Relaxed structures: TiCu

In TiCu, one Cu atom in 16 was replaced by Li, Fe or Sn. All runs used one cell of 32 atoms, in which the atoms and the lattice relaxed.

Li substituting for Cu in TiCu (P4/nmm), 1 in 16, relaxed in PBEsol:
{"group": "I4mm", "cell": {"a": 8.693, "c": 11.743}, "sites": [["Cu", "2a", 0, 0, 0.0698], ["Cu", "4b", 0, 0.5, 0.07], ["Cu", "8c", 0.2483, 0.2483, 0.57], ["Cu", "8d", 0, 0.2503, 0.1792], ["Cu", "8d", 0, 0.2507, 0.6803], ["Li", "2a", 0, 0, 0.5796], ["Ti", "2a", 0, 0, 0.2999], ["Ti", "2a", 0, 0, 0.8075], ["Ti", "4b", 0, 0.5, 0.3026], ["Ti", "8c", 0.249, 0.249, 0.8015], ["Ti", "8d", 0, 0.2505, 0.9482], ["Ti", "8d", 0, 0.2509, 0.4454]]}

Li substituting for Cu in TiCu (P4/nmm), 1 in 16, relaxed in r2SCAN:
{"group": "I4mm", "cell": {"a": 8.761, "c": 11.799}, "sites": [["Cu", "2a", 0, 0, 0.0701], ["Cu", "4b", 0, 0.5, 0.0702], ["Cu", "8c", 0.2483, 0.2483, 0.5703], ["Cu", "8d", 0, 0.2503, 0.179], ["Cu", "8d", 0, 0.251, 0.68], ["Li", "2a", 0, 0, 0.5798], ["Ti", "2a", 0, 0, 0.2995], ["Ti", "2a", 0, 0, 0.8071], ["Ti", "4b", 0, 0.5, 0.3023], ["Ti", "8c", 0.2489, 0.2489, 0.8011], ["Ti", "8d", 0, 0.2504, 0.9486], ["Ti", "8d", 0, 0.2511, 0.4457]]}

Fe substituting for Cu in TiCu (P4/nmm), 1 in 16, spin-polarized, relaxed in PBEsol:
{"group": "I4mm", "cell": {"a": 8.669, "c": 11.721}, "sites": [["Cu", "2a", 0, 0, 0.0723], ["Cu", "4b", 0, 0.5, 0.0695], ["Cu", "8c", 0.2495, 0.2495, 0.5706], ["Cu", "8d", 0, 0.2502, 0.6792], ["Cu", "8d", 0, 0.2513, 0.1805], ["Fe", "2a", 0, 0, 0.5541], ["Ti", "2a", 0, 0, 0.3026], ["Ti", "2a", 0, 0, 0.8004], ["Ti", "4b", 0, 0.5, 0.305], ["Ti", "8c", 0.2482, 0.2482, 0.8024], ["Ti", "8d", 0, 0.2431, 0.4492], ["Ti", "8d", 0, 0.2485, 0.9484]]}

Fe substituting for Cu in TiCu (P4/nmm), 1 in 16, spin-polarized, relaxed in r2SCAN (doubtful):
{"group": "I4mm", "cell": {"a": 8.76, "c": 11.758}, "sites": [["Cu", "2a", 0, 0, 0.0714], ["Cu", "4b", 0, 0.5, 0.0701], ["Cu", "8c", 0.2496, 0.2496, 0.5704], ["Cu", "8d", 0, 0.2505, 0.1799], ["Cu", "8d", 0, 0.2505, 0.6796], ["Fe", "2a", 0, 0, 0.5642], ["Ti", "2a", 0, 0, 0.3022], ["Ti", "2a", 0, 0, 0.802], ["Ti", "4b", 0, 0.5, 0.3037], ["Ti", "8c", 0.2489, 0.2489, 0.8017], ["Ti", "8d", 0, 0.2469, 0.4483], ["Ti", "8d", 0, 0.2491, 0.9484]]}

Sn substituting for Cu in TiCu (P4/nmm), 1 in 16, relaxed in PBEsol:
{"group": "I4mm", "cell": {"a": 8.768, "c": 11.783}, "sites": [["Cu", "2a", 0, 0, 0.0706], ["Cu", "4b", 0, 0.5, 0.0714], ["Cu", "8c", 0.2484, 0.2484, 0.0695], ["Cu", "8d", 0, 0.2486, 0.1804], ["Cu", "8d", 0, 0.2577, 0.6817], ["Sn", "2a", 0, 0, 0.5701], ["Ti", "2a", 0, 0, 0.3052], ["Ti", "2a", 0, 0, 0.811], ["Ti", "4b", 0, 0.5, 0.2991], ["Ti", "8c", 0.2499, 0.2499, 0.8025], ["Ti", "8d", 0, 0.2503, 0.9483], ["Ti", "8d", 0, 0.2638, 0.4431]]}

Sn substituting for Cu in TiCu (P4/nmm), 1 in 16, relaxed in r2SCAN:
{"group": "I4mm", "cell": {"a": 8.821, "c": 11.884}, "sites": [["Cu", "2a", 0, 0, 0.0709], ["Cu", "4b", 0, 0.5, 0.0716], ["Cu", "8c", 0.2485, 0.2485, 0.0696], ["Cu", "8d", 0, 0.2488, 0.18], ["Cu", "8d", 0, 0.2579, 0.6816], ["Sn", "2a", 0, 0, 0.571], ["Ti", "2a", 0, 0, 0.3048], ["Ti", "2a", 0, 0, 0.8109], ["Ti", "4b", 0, 0.5, 0.2987], ["Ti", "8c", 0.2498, 0.2498, 0.3021], ["Ti", "8d", 0, 0.2503, 0.9485], ["Ti", "8d", 0, 0.2639, 0.4436]]}

Sn substituting for Cu in TiCu (P4/nmm), 1 in 16, relaxed in HSE06:
{"group": "I4mm", "cell": {"a": 8.821, "c": 11.99}, "sites": [["Cu", "2a", 0, 0, 0.0703], ["Cu", "4b", 0, 0.5, 0.0718], ["Cu", "8c", 0.2488, 0.2488, 0.0692], ["Cu", "8d", 0, 0.2487, 0.18], ["Cu", "8d", 0, 0.2571, 0.6818], ["Sn", "2a", 0, 0, 0.5716], ["Ti", "2a", 0, 0, 0.3066], ["Ti", "2a", 0, 0, 0.8119], ["Ti", "4b", 0, 0.5, 0.2997], ["Ti", "8c", 0.2493, 0.2493, 0.3036], ["Ti", "8d", 0, 0.251, 0.9468], ["Ti", "8d", 0, 0.2637, 0.4428]]}
